Relaxed structures: CuAlSi2O6

In CuAlSi2O6, every Al atom was replaced by Sc, Ga or In. Each began in the structure of CuAlSi2O6, and the atoms and the lattice relaxed within its symmetry.

CuGaSi2O6 (C2/c), held on the lattice of CuAlSi2O6, relaxed in PBEsol (VASP):
{"group": "C2/c", "cell": {"a": 10.664, "b": 11.101, "c": 5.317, "beta": 118.95}, "sites": [["Cu", "4e", 0, 0.1175, 0.75], ["Ga", "4e", 0, 0.2288, 0.25], ["O", "8f", 0.1042, 0.123, 0.557], ["O", "8f", 0.1206, 0.3069, 0.1604], ["O", "8f", 0.2009, 0.4824, 0.545], ["Si", "8f", 0.226, 0.4206, 0.2946]]}
